Relaxed structures: K2Na3Ag3Se4

In K2Na3Ag3Se4, every K atom was replaced by Li, Au or Tl. Each began in the structure of K2Na3Ag3Se4, and the atoms and the lattice relaxed within its symmetry.

Tl2Na3Ag3Se4 (Cm), held on the lattice of K2Na3Ag3Se4, relaxed in PBE (GPAW):
{"group": "Cm", "cell": {"a": 17.62, "b": 4.638, "c": 9.803, "beta": 119.85}, "sites": [["Ag", "2a", 0.0674, 0, 0.7814], ["Ag", "2a", 0.3563, 0, 0.0157], ["Ag", "2a", 0.4135, 0.5, 0.2491], ["Na", "2a", 0.1113, 0.5, 0.5923], ["Na", "2a", 0.2089, 0.5, 0.9691], ["Na", "2a", 0.3827, 0, 0.4274], ["Se", "2a", 0.2156, 0, 0.7633], ["Se", "2a", 0.2756, 0.5, 0.3041], ["Se", "2a", 0.499, 0, 0.2642], ["Se", "2a", 0.4997, 0, 0.7737], ["Tl", "2a", 0.1183, 0, 0.1713], ["Tl", "2a", 0.3517, 0.5, 0.6884]]}
